Relaxed structures: RuCo2Al3

In RuCo2Al3, every Co atom was replaced by Ni, Cu or Rh. Each began in the structure of RuCo2Al3, and the atoms and the lattice relaxed within its symmetry.

RuCo2Al3 (P4/mmm), relaxed in AM05 (VASP):
{"group": "P4/mmm", "cell": {"a": 2.881, "c": 8.63}, "sites": [["Al", "1d", 0.5, 0.5, 0.5], ["Al", "2h", 0.5, 0.5, 0.1748], ["Co", "2g", 0, 0, 0.3397], ["Ru", "1a", 0, 0, 0]]}

RuCo2Al3 (P4/mmm), relaxed in r2SCAN+rVV10+SOC (our DFT code):
{"group": "P4/mmm", "cell": {"a": 2.881, "c": 8.624}, "sites": [["Al", "1d", 0.5, 0.5, 0.5], ["Al", "2h", 0.5, 0.5, 0.1742], ["Co", "2g", 0, 0, 0.3397], ["Ru", "1a", 0, 0, 0]]}

RuCo2Al3 (P4/mmm), relaxed in MS1 (VASP):
{"group": "P4/mmm", "cell": {"a": 2.892, "c": 8.635}, "sites": [["Al", "1d", 0.5, 0.5, 0.5], ["Al", "2h", 0.5, 0.5, 0.1727], ["Co", "2g", 0, 0, 0.3396], ["Ru", "1a", 0, 0, 0]]}

RuNi2Al3 (P4/mmm), relaxed in AM05 (VASP):
{"group": "P4/mmm", "cell": {"a": 2.961, "c": 8.39}, "sites": [["Al", "1d", 0.5, 0.5, 0.5], ["Al", "2h", 0.5, 0.5, 0.1696], ["Ni", "2g", 0, 0, 0.3407], ["Ru", "1a", 0, 0, 0]]}

RuNi2Al3 (P4/mmm), relaxed in r2SCAN+rVV10+SOC (our DFT code):
{"group": "P4/mmm", "cell": {"a": 2.962, "c": 8.378}, "sites": [["Al", "1d", 0.5, 0.5, 0.5], ["Al", "2h", 0.5, 0.5, 0.1693], ["Ni", "2g", 0, 0, 0.341], ["Ru", "1a", 0, 0, 0]]}

RuNi2Al3 (P4/mmm), relaxed in MS1 (VASP):
{"group": "P4/mmm", "cell": {"a": 2.972, "c": 8.377}, "sites": [["Al", "1d", 0.5, 0.5, 0.5], ["Al", "2h", 0.5, 0.5, 0.1693], ["Ni", "2g", 0, 0, 0.3415], ["Ru", "1a", 0, 0, 0]]}

RuNi2Al3 (P4/mmm), relaxed in HSE06 (our DFT code):
{"group": "P4/mmm", "cell": {"a": 2.968, "c": 8.373}, "sites": [["Al", "1d", 0.5, 0.5, 0.5], ["Al", "2h", 0.5, 0.5, 0.1666], ["Ni", "2g", 0, 0, 0.3414], ["Ru", "1a", 0, 0, 0]]}

RuNi2Al3 (P4/mmm), relaxed in LDA (SIESTA):
{"group": "P4/mmm", "cell": {"a": 2.937, "c": 8.327}, "sites": [["Al", "1d", 0.5, 0.5, 0.5], ["Al", "2h", 0.5, 0.5, 0.171], ["Ni", "2g", 0, 0, 0.3412], ["Ru", "1a", 0, 0, 0]]}

RuCu2Al3 (P4/mmm), relaxed in AM05 (VASP):
{"group": "P4/mmm", "cell": {"a": 3.009, "c": 8.63}, "sites": [["Al", "1d", 0.5, 0.5, 0.5], ["Al", "2h", 0.5, 0.5, 0.1601], ["Cu", "2g", 0, 0, 0.3326], ["Ru", "1a", 0, 0, 0]]}

RuCu2Al3 (P4/mmm), relaxed in r2SCAN+rVV10+SOC (our DFT code):
{"group": "P4/mmm", "cell": {"a": 3.007, "c": 8.626}, "sites": [["Al", "1d", 0.5, 0.5, 0.5], ["Al", "2h", 0.5, 0.5, 0.1604], ["Cu", "2g", 0, 0, 0.3331], ["Ru", "1a", 0, 0, 0]]}

RuCu2Al3 (P4/mmm), relaxed in MS1 (VASP):
{"group": "P4/mmm", "cell": {"a": 3.009, "c": 8.66}, "sites": [["Al", "1d", 0.5, 0.5, 0.5], ["Al", "2h", 0.5, 0.5, 0.1605], ["Cu", "2g", 0, 0, 0.3322], ["Ru", "1a", 0, 0, 0]]}

RuCu2Al3 (P4/mmm), relaxed in HSE06 (our DFT code):
{"group": "P4/mmm", "cell": {"a": 3.013, "c": 8.755}, "sites": [["Al", "1d", 0.5, 0.5, 0.5], ["Al", "2h", 0.5, 0.5, 0.1561], ["Cu", "2g", 0, 0, 0.3307], ["Ru", "1a", 0, 0, 0]]}

RuRh2Al3 (P4/mmm), relaxed in AM05 (VASP):
{"group": "P4/mmm", "cell": {"a": 2.971, "c": 8.901}, "sites": [["Al", "1d", 0.5, 0.5, 0.5], ["Al", "2h", 0.5, 0.5, 0.1614], ["Rh", "2g", 0, 0, 0.3346], ["Ru", "1a", 0, 0, 0]]}

RuRh2Al3 (P4/mmm), relaxed in MS1 (VASP):
{"group": "P4/mmm", "cell": {"a": 2.98, "c": 8.918}, "sites": [["Al", "1d", 0.5, 0.5, 0.5], ["Al", "2h", 0.5, 0.5, 0.161], ["Rh", "2g", 0, 0, 0.3343], ["Ru", "1a", 0, 0, 0]]}

RuRh2Al3 (P4/mmm), relaxed in LDA (SIESTA):
{"group": "P4/mmm", "cell": {"a": 2.955, "c": 8.86}, "sites": [["Al", "1d", 0.5, 0.5, 0.5], ["Al", "2h", 0.5, 0.5, 0.1616], ["Rh", "2g", 0, 0, 0.3346], ["Ru", "1a", 0, 0, 0]]}

RuRh2Al3 (P4/mmm), held on the lattice of RuCo2Al3, relaxed in r2SCAN (our DFT code):
{"group": "P4/mmm", "cell": {"a": 2.887, "c": 8.638}, "sites": [["Al", "1d", 0.5, 0.5, 0.5], ["Al", "2h", 0.5, 0.5, 0.1618], ["Rh", "2g", 0, 0, 0.3344], ["Ru", "1a", 0, 0, 0]]}

RuRh2Al3 (P4/mmm), held on the lattice of RuCo2Al3, relaxed in PBEsol (our DFT code):
{"group": "P4/mmm", "cell": {"a": 2.883, "c": 8.633}, "sites": [["Al", "1d", 0.5, 0.5, 0.5], ["Al", "2h", 0.5, 0.5, 0.1623], ["Rh", "2g", 0, 0, 0.3344], ["Ru", "1a", 0, 0, 0]]}

RuRh2Al3 (P4/mmm), held on the lattice of RuCo2Al3, relaxed in AM05 (VASP):
{"group": "P4/mmm", "cell": {"a": 2.881, "c": 8.63}, "sites": [["Al", "1d", 0.5, 0.5, 0.5], ["Al", "2h", 0.5, 0.5, 0.1624], ["Rh", "2g", 0, 0, 0.3344], ["Ru", "1a", 0, 0, 0]]}

RuRh2Al3 (P4/mmm), held on the lattice of RuCo2Al3, relaxed in r2SCAN+rVV10+SOC (our DFT code):
{"group": "P4/mmm", "cell": {"a": 2.881, "c": 8.624}, "sites": [["Al", "1d", 0.5, 0.5, 0.5], ["Al", "2h", 0.5, 0.5, 0.162], ["Rh", "2g", 0, 0, 0.3343], ["Ru", "1a", 0, 0, 0]]}

RuRh2Al3 (P4/mmm), held on the lattice of RuCo2Al3, relaxed in MS1 (VASP):
{"group": "P4/mmm", "cell": {"a": 2.892, "c": 8.635}, "sites": [["Al", "1d", 0.5, 0.5, 0.5], ["Al", "2h", 0.5, 0.5, 0.162], ["Rh", "2g", 0, 0, 0.3342], ["Ru", "1a", 0, 0, 0]]}

RuRh2Al3 (P4/mmm), held on the lattice of RuCo2Al3, relaxed in HSE06 (our DFT code):
{"group": "P4/mmm", "cell": {"a": 2.883, "c": 8.575}, "sites": [["Al", "1d", 0.5, 0.5, 0.5], ["Al", "2h", 0.5, 0.5, 0.16], ["Rh", "2g", 0, 0, 0.3344], ["Ru", "1a", 0, 0, 0]]}

RuRh2Al3 (P4/mmm), held on the lattice of RuCo2Al3, relaxed in LDA (SIESTA):
{"group": "P4/mmm", "cell": {"a": 2.858, "c": 8.561}, "sites": [["Al", "1d", 0.5, 0.5, 0.5], ["Al", "2h", 0.5, 0.5, 0.1625], ["Rh", "2g", 0, 0, 0.3344], ["Ru", "1a", 0, 0, 0]]}
